Relaxed structures: Mg2MoPd9

In Mg2MoPd9, one Mg atom in 8 was replaced by Zn, Cd or In. All runs used one cell of 48 atoms, in which the atoms and the lattice relaxed.

Mg2MoPd9 (P4/mmm), relaxed in HSE06:
{"group": "P4/mmm", "cell": {"a": 3.889, "c": 11.986}, "sites": [["Mg", "2g", 0, 0, 0.336], ["Mo", "1a", 0, 0, 0], ["Pd", "1c", 0.5, 0.5, 0], ["Pd", "2e", 0, 0.5, 0.5], ["Pd", "2h", 0.5, 0.5, 0.3271], ["Pd", "4i", 0, 0.5, 0.1565]]}

Mg2MoPd9 (P4/mmm), relaxed in HSEsol:
{"group": "P4/mmm", "cell": {"a": 3.853, "c": 11.853}, "sites": [["Mg", "2g", 0, 0, 0.3359], ["Mo", "1a", 0, 0, 0], ["Pd", "1c", 0.5, 0.5, 0], ["Pd", "2e", 0, 0.5, 0.5], ["Pd", "2h", 0.5, 0.5, 0.3275], ["Pd", "4i", 0, 0.5, 0.1571]]}

Zn substituting for Mg in Mg2MoPd9 (P4/mmm), 1 in 8, relaxed in r2SCAN:
{"group": "I4mm", "cell": {"a": 7.799, "c": 23.718}, "sites": [["Mg", "2a", 0, 0, 0.3324], ["Mg", "2a", 0, 0, 0.6683], ["Mg", "2a", 0, 0, 0.8316], ["Mg", "4b", 0, 0.5, 0.1681], ["Mg", "4b", 0, 0.5, 0.3312], ["Mo", "2a", 0, 0, 0.5002], ["Mo", "2a", 0, 0, 0.999], ["Mo", "4b", 0, 0.5, 0.0008], ["Pd", "8c", 0.2461, 0.2461, 0.1646], ["Pd", "8c", 0.2497, 0.2497, 0.5003], ["Pd", "8c", 0.2499, 0.2499, 0.3353], ["Pd", "8d", 0, 0.248, 0.2494], ["Pd", "8d", 0, 0.2489, 0.0797], ["Pd", "8d", 0, 0.2501, 0.5802], ["Pd", "8d", 0, 0.2502, 0.9204], ["Pd", "8d", 0, 0.2503, 0.4205], ["Pd", "8d", 0, 0.2505, 0.7496], ["Zn", "2a", 0, 0, 0.1683]]}

Zn substituting for Mg in Mg2MoPd9 (P4/mmm), 1 in 8, relaxed in PBEsol:
{"group": "I4mm", "cell": {"a": 7.756, "c": 23.503}, "sites": [["Mg", "2a", 0, 0, 0.3324], ["Mg", "2a", 0, 0, 0.6682], ["Mg", "2a", 0, 0, 0.8316], ["Mg", "4b", 0, 0.5, 0.168], ["Mg", "4b", 0, 0.5, 0.3313], ["Mo", "2a", 0, 0, 0.5002], ["Mo", "2a", 0, 0, 0.9992], ["Mo", "4b", 0, 0.5, 0.0008], ["Pd", "8c", 0.2464, 0.2464, 0.1648], ["Pd", "8c", 0.2498, 0.2498, 0.335], ["Pd", "8c", 0.2499, 0.2499, 0.5003], ["Pd", "8d", 0, 0.2479, 0.2493], ["Pd", "8d", 0, 0.2487, 0.08], ["Pd", "8d", 0, 0.2501, 0.5804], ["Pd", "8d", 0, 0.2502, 0.9202], ["Pd", "8d", 0, 0.2502, 0.4204], ["Pd", "8d", 0, 0.2506, 0.7496], ["Zn", "2a", 0, 0, 0.1682]]}

Zn substituting for Mg in Mg2MoPd9 (P4/mmm), 1 in 8, relaxed in HSE06:
{"group": "I4mm", "cell": {"a": 7.769, "c": 23.95}, "sites": [["Mg", "2a", 0, 0, 0.3324], ["Mg", "2a", 0, 0, 0.6681], ["Mg", "2a", 0, 0, 0.8318], ["Mg", "4b", 0, 0.5, 0.168], ["Mg", "4b", 0, 0.5, 0.3314], ["Mo", "2a", 0, 0, 0.5001], ["Mo", "2a", 0, 0, 0.9991], ["Mo", "4b", 0, 0.5, 0.0008], ["Pd", "8c", 0.2461, 0.2461, 0.1635], ["Pd", "8c", 0.2495, 0.2495, 0.5002], ["Pd", "8c", 0.2499, 0.2499, 0.8363], ["Pd", "8d", 0, 0.2484, 0.2496], ["Pd", "8d", 0, 0.2493, 0.0783], ["Pd", "8d", 0, 0.2501, 0.9217], ["Pd", "8d", 0, 0.2501, 0.579], ["Pd", "8d", 0, 0.2502, 0.4217], ["Pd", "8d", 0, 0.2504, 0.7496], ["Zn", "2a", 0, 0, 0.1681]]}

Zn substituting for Mg in Mg2MoPd9 (P4/mmm), 1 in 8, relaxed in HSEsol:
{"group": "I4mm", "cell": {"a": 7.697, "c": 23.678}, "sites": [["Mg", "2a", 0, 0, 0.3324], ["Mg", "2a", 0, 0, 0.6681], ["Mg", "2a", 0, 0, 0.8318], ["Mg", "4b", 0, 0.5, 0.1679], ["Mg", "4b", 0, 0.5, 0.3315], ["Mo", "2a", 0, 0, 0.5001], ["Mo", "2a", 0, 0, 0.9991], ["Mo", "4b", 0, 0.5, 0.0008], ["Pd", "8c", 0.2458, 0.2458, 0.1637], ["Pd", "8c", 0.2495, 0.2495, 0.5002], ["Pd", "8c", 0.2499, 0.2499, 0.8361], ["Pd", "8d", 0, 0.2482, 0.2495], ["Pd", "8d", 0, 0.2491, 0.0787], ["Pd", "8d", 0, 0.2501, 0.9214], ["Pd", "8d", 0, 0.2501, 0.5793], ["Pd", "8d", 0, 0.2502, 0.4214], ["Pd", "8d", 0, 0.2505, 0.7496], ["Zn", "2a", 0, 0, 0.1681]]}

Cd substituting for Mg in Mg2MoPd9 (P4/mmm), 1 in 8, relaxed in r2SCAN:
{"group": "I4mm", "cell": {"a": 7.816, "c": 23.795}, "sites": [["Cd", "2a", 0, 0, 0.1669], ["Mg", "2a", 0, 0, 0.3322], ["Mg", "2a", 0, 0, 0.6683], ["Mg", "2a", 0, 0, 0.8323], ["Mg", "4b", 0, 0.5, 0.1682], ["Mg", "4b", 0, 0.5, 0.3321], ["Mo", "2a", 0, 0, 0.4998], ["Mo", "2a", 0, 0, 0.9993], ["Mo", "4b", 0, 0.5, 0.0002], ["Pd", "8c", 0.2476, 0.2476, 0.6645], ["Pd", "8c", 0.2499, 0.2499, 0.8357], ["Pd", "8c", 0.2499, 0.2499, 0.4997], ["Pd", "8d", 0, 0.2495, 0.5792], ["Pd", "8d", 0, 0.2496, 0.7505], ["Pd", "8d", 0, 0.2499, 0.9205], ["Pd", "8d", 0, 0.2501, 0.4205], ["Pd", "8d", 0, 0.2517, 0.2507], ["Pd", "8d", 0, 0.2517, 0.0788]]}

Cd substituting for Mg in Mg2MoPd9 (P4/mmm), 1 in 8, relaxed in PBEsol:
{"group": "I4mm", "cell": {"a": 7.772, "c": 23.574}, "sites": [["Cd", "2a", 0, 0, 0.1669], ["Mg", "2a", 0, 0, 0.3322], ["Mg", "2a", 0, 0, 0.6682], ["Mg", "2a", 0, 0, 0.8323], ["Mg", "4b", 0, 0.5, 0.1681], ["Mg", "4b", 0, 0.5, 0.3322], ["Mo", "2a", 0, 0, 0.4998], ["Mo", "2a", 0, 0, 0.9994], ["Mo", "4b", 0, 0.5, 0.0002], ["Pd", "8c", 0.248, 0.248, 0.6648], ["Pd", "8c", 0.2499, 0.2499, 0.8354], ["Pd", "8c", 0.2499, 0.2499, 0.4997], ["Pd", "8d", 0, 0.2495, 0.5794], ["Pd", "8d", 0, 0.2497, 0.7504], ["Pd", "8d", 0, 0.2499, 0.9203], ["Pd", "8d", 0, 0.2501, 0.4203], ["Pd", "8d", 0, 0.2514, 0.2506], ["Pd", "8d", 0, 0.2515, 0.0791]]}

Cd substituting for Mg in Mg2MoPd9 (P4/mmm), 1 in 8, relaxed in HSE06:
{"group": "I4mm", "cell": {"a": 7.786, "c": 24.013}, "sites": [["Cd", "2a", 0, 0, 0.1667], ["Mg", "2a", 0, 0, 0.3322], ["Mg", "2a", 0, 0, 0.6682], ["Mg", "2a", 0, 0, 0.8324], ["Mg", "4b", 0, 0.5, 0.1681], ["Mg", "4b", 0, 0.5, 0.3322], ["Mo", "2a", 0, 0, 0.4997], ["Mo", "2a", 0, 0, 0.9992], ["Mo", "4b", 0, 0.5, 0.0002], ["Pd", "8c", 0.2471, 0.2471, 0.6635], ["Pd", "8c", 0.2499, 0.2499, 0.8367], ["Pd", "8c", 0.25, 0.25, 0.9997], ["Pd", "8d", 0, 0.2495, 0.5778], ["Pd", "8d", 0, 0.2495, 0.7505], ["Pd", "8d", 0, 0.2499, 0.9217], ["Pd", "8d", 0, 0.2501, 0.4218], ["Pd", "8d", 0, 0.2516, 0.0777], ["Pd", "8d", 0, 0.2516, 0.2507]]}

Cd substituting for Mg in Mg2MoPd9 (P4/mmm), 1 in 8, relaxed in HSEsol:
{"group": "I4mm", "cell": {"a": 7.714, "c": 23.736}, "sites": [["Cd", "2a", 0, 0, 0.1667], ["Mg", "2a", 0, 0, 0.3322], ["Mg", "2a", 0, 0, 0.6682], ["Mg", "2a", 0, 0, 0.8324], ["Mg", "4b", 0, 0.5, 0.168], ["Mg", "4b", 0, 0.5, 0.3322], ["Mo", "2a", 0, 0, 0.4998], ["Mo", "2a", 0, 0, 0.9993], ["Mo", "4b", 0, 0.5, 0.0002], ["Pd", "8c", 0.2475, 0.2475, 0.6637], ["Pd", "8c", 0.25, 0.25, 0.8365], ["Pd", "8c", 0.25, 0.25, 0.9997], ["Pd", "8d", 0, 0.2495, 0.5782], ["Pd", "8d", 0, 0.2496, 0.7505], ["Pd", "8d", 0, 0.2499, 0.9214], ["Pd", "8d", 0, 0.2501, 0.4215], ["Pd", "8d", 0, 0.2514, 0.0781], ["Pd", "8d", 0, 0.2515, 0.2505]]}

In substituting for Mg in Mg2MoPd9 (P4/mmm), 1 in 8, relaxed in r2SCAN:
{"group": "I4mm", "cell": {"a": 7.817, "c": 23.797}, "sites": [["In", "2a", 0, 0, 0.1683], ["Mg", "2a", 0, 0, 0.3322], ["Mg", "2a", 0, 0, 0.6685], ["Mg", "2a", 0, 0, 0.8319], ["Mg", "4b", 0, 0.5, 0.1683], ["Mg", "4b", 0, 0.5, 0.3322], ["Mo", "2a", 0, 0, 0.4999], ["Mo", "2a", 0, 0, 0.9986], ["Mo", "4b", 0, 0.5, 0], ["Pd", "8c", 0.2487, 0.2487, 0.6645], ["Pd", "8c", 0.2497, 0.2497, 0.8356], ["Pd", "8c", 0.25, 0.25, 0.4997], ["Pd", "8d", 0, 0.2496, 0.5792], ["Pd", "8d", 0, 0.2497, 0.7503], ["Pd", "8d", 0, 0.25, 0.4205], ["Pd", "8d", 0, 0.25, 0.9204], ["Pd", "8d", 0, 0.251, 0.0788], ["Pd", "8d", 0, 0.2518, 0.2508]]}

In substituting for Mg in Mg2MoPd9 (P4/mmm), 1 in 8, relaxed in PBEsol:
{"group": "I4mm", "cell": {"a": 7.773, "c": 23.592}, "sites": [["In", "2a", 0, 0, 0.1683], ["Mg", "2a", 0, 0, 0.3323], ["Mg", "2a", 0, 0, 0.6683], ["Mg", "2a", 0, 0, 0.832], ["Mg", "4b", 0, 0.5, 0.1681], ["Mg", "4b", 0, 0.5, 0.3324], ["Mo", "2a", 0, 0, 0.4999], ["Mo", "2a", 0, 0, 0.9987], ["Mo", "4b", 0, 0.5, 0], ["Pd", "8c", 0.2487, 0.2487, 0.6647], ["Pd", "8c", 0.2498, 0.2498, 0.8354], ["Pd", "8c", 0.25, 0.25, 0.4997], ["Pd", "8d", 0, 0.2496, 0.5794], ["Pd", "8d", 0, 0.2497, 0.7503], ["Pd", "8d", 0, 0.2499, 0.4204], ["Pd", "8d", 0, 0.25, 0.9203], ["Pd", "8d", 0, 0.2509, 0.079], ["Pd", "8d", 0, 0.2517, 0.2507]]}

In substituting for Mg in Mg2MoPd9 (P4/mmm), 1 in 8, relaxed in HSE06:
{"group": "I4mm", "cell": {"a": 7.789, "c": 23.994}, "sites": [["In", "2a", 0, 0, 0.1683], ["Mg", "2a", 0, 0, 0.3323], ["Mg", "2a", 0, 0, 0.6684], ["Mg", "2a", 0, 0, 0.8319], ["Mg", "4b", 0, 0.5, 0.1683], ["Mg", "4b", 0, 0.5, 0.3323], ["Mo", "2a", 0, 0, 0.5], ["Mo", "2a", 0, 0, 0.9985], ["Mo", "4b", 0, 0.5, 0.5], ["Pd", "8c", 0.2489, 0.2489, 0.6635], ["Pd", "8c", 0.2498, 0.2498, 0.8365], ["Pd", "8c", 0.2499, 0.2499, 0.9998], ["Pd", "8d", 0, 0.2497, 0.7502], ["Pd", "8d", 0, 0.2497, 0.578], ["Pd", "8d", 0, 0.25, 0.9217], ["Pd", "8d", 0, 0.25, 0.4217], ["Pd", "8d", 0, 0.2509, 0.0778], ["Pd", "8d", 0, 0.2516, 0.2507]]}

In substituting for Mg in Mg2MoPd9 (P4/mmm), 1 in 8, relaxed in HSEsol:
{"group": "I4mm", "cell": {"a": 7.716, "c": 23.73}, "sites": [["In", "2a", 0, 0, 0.1683], ["Mg", "2a", 0, 0, 0.3322], ["Mg", "2a", 0, 0, 0.6683], ["Mg", "2a", 0, 0, 0.8319], ["Mg", "4b", 0, 0.5, 0.1682], ["Mg", "4b", 0, 0.5, 0.3323], ["Mo", "2a", 0, 0, 0.5], ["Mo", "2a", 0, 0, 0.9986], ["Mo", "4b", 0, 0.5, 0.5], ["Pd", "8c", 0.249, 0.249, 0.6636], ["Pd", "8c", 0.2498, 0.2498, 0.8364], ["Pd", "8c", 0.25, 0.25, 0.9998], ["Pd", "8d", 0, 0.2497, 0.7502], ["Pd", "8d", 0, 0.2497, 0.5784], ["Pd", "8d", 0, 0.25, 0.4215], ["Pd", "8d", 0, 0.25, 0.9214], ["Pd", "8d", 0, 0.2508, 0.0781], ["Pd", "8d", 0, 0.2516, 0.2506]]}
